Cubic Li4Ag8ZnGa3 from first principles

Li4Ag8ZnGa3 was derived from LiAg2Al (Fm-3m) by replacing Al by Ga, then replacing 25% of the Ga by Zn in an ordered pattern.

PBEsol: plane-wave DFT (GPAW), gave the structure
SevenNet-0: machine-learned potential, relaxed for itself

Computing times, on virtual CPUs of a shared server
Method | k-points | One run
PBEsol (GPAW) | 5×5×5 | 1.7 min on 2 CPUs
SevenNet-0 | n/a | under 1 s on 1 CPU
One run is the wall time to compute the 16-atom cell from scratch, at fixed geometry with those k-points, plus any analysis of its bands, orbitals and charges, which differs between methods.

The density of states is a broadened average over interpolated bands, and can be 20% or more from the value at the Fermi level itself. A review of the runs doubts the density of states from PBEsol (GPAW), as the k-mesh, or the interpolation on it, may be too coarse.

Formation energy (eV/atom): PBEsol gives −0.236, SevenNet-0 gives −0.229
Volume per atom (Å³): PBEsol gives 15.12, SevenNet-0 gives 16.21
Bulk modulus (GPa): SevenNet-0 gives 66
Density of states within 0.4 eV of E_F (states/eV per atom): PBEsol gives 0.23

It has no band gap in PBEsol.

At 0 K, SevenNet-0 finds no imaginary vibration at the zone centre. Its PBEsol energy of mixing from LiAg2Ga and LiAg2Zn in the Fm-3m structure is −3 meV/atom.

The crystal is cubic (Pm-3m). Its primitive cell in extended XYZ format, in Å:
16
Lattice="0 -6.2314 0 0 0 6.2314 -6.2314 0 0" pbc="T T T"
Li 0 0 0
Li -3.116 0 3.116
Li -3.116 -3.116 0
Li 0 -3.116 3.116
Zn -3.116 -3.116 3.116
Ga 0 -3.116 0
Ga 0 0 3.116
Ga -3.116 0 0
Ag -4.669 -4.669 1.563
Ag -1.563 -4.669 4.669
Ag -1.563 -1.563 1.563
Ag -4.669 -1.563 4.669
Ag -1.563 -1.563 4.669
Ag -4.669 -1.563 1.563
Ag -4.669 -4.669 4.669
Ag -1.563 -4.669 1.563